HfSnPtS6 (P3m1)

The starting structure is that of PtS2 (P-3m1), with 1/3 of the Pt replaced by Sn and 1/3 of the Pt replaced by Hf in one ordered arrangement.

VASP relaxed the cell in r2SCAN+D3(BJ), with PBE PAW potentials (S, Sn_d, Hf_pv, Pt), a 450 eV cutoff, Gaussian smearing of 0.1 eV. That geometry also served for the hybrid HSE06+D3(BJ) (VASP). A copy was also relaxed with rev-vdW-DF2 (VASP).

Computing times, on virtual CPUs of a shared Intel Xeon server
Method | k-points | One run
r2SCAN+D3(BJ) (VASP) | 11×11×2 | not given
r2SCAN+D3(BJ) (GPAW) | 11×11×2 | 2.1 min on 6 CPUs
rev-vdW-DF2 (VASP) | 11×11×2 | not given
r2SCAN (GPAW) | 11×11×2 | 7.6 min on 4 CPUs
HSE06+D3(BJ) (VASP) | 10×10×2 | not given
RPA@r2SCAN (VASP) | n/a | not given
One run is the wall time to compute the 9-atom cell from scratch, at fixed geometry with those k-points, plus any analysis of its bands, orbitals and charges, which differs between methods. HSE06+D3(BJ) (VASP) takes its exact exchange from every second k-point along each axis. The RPA's time for a cell covers about twenty starts of its program, on the primitive cell and several k-meshes, which count as one run.

Spin-orbit coupling is left out of the properties listed below, though the crystal holds Pt. The formation energy's elemental references include the S8 molecule.

data_HfSnPtS6
_symmetry_space_group_name_H-M 'P3m1'
_symmetry_Int_Tables_number 156
_cell_length_a 3.603
_cell_length_b 3.603
_cell_length_c 17.011
_cell_angle_alpha 90
_cell_angle_beta 90
_cell_angle_gamma 120
loop_
_atom_site_label
_atom_site_fract_x
_atom_site_fract_y
_atom_site_fract_z
S1 0.6667 0.3333 0.2638
S2 0.3333 0.6667 0.0945
S3 0.6667 0.3333 0.5738
S4 0.3333 0.6667 0.4044
S5 0.6667 0.3333 0.9204
S6 0.3333 0.6667 0.7432
Sn1 0 0 0.0074
Hf1 0 0 0.6585
Pt1 0 0 0.3341

The RPA's numerical error is about 5 meV per atom in a crystal with a clear gap and 15 in one without, or at times three times that, so it doesn't resolve smaller differences. In RPA@r2SCAN (VASP), at the r2SCAN+D3(BJ) geometry, this crystal's formation energy from the elements is −0.976 eV/atom.

Method | Band gap (eV) | Formation energy (eV/atom) | Volume per atom (Å³) | Harmonic-mean electron mass (m_e)
r2SCAN+D3(BJ) | 1.03 | −0.988 | 21.25 | 0.534
HSE06+D3(BJ) | 1.51 | n/a | n/a | n/a
rev-vdW-DF2 | 0.61 | −0.902 | 21.17 | 0.504

In r2SCAN+D3(BJ) the gap is indirect; the valence edge is mainly S p; the conduction edge is mainly Hf d and S p.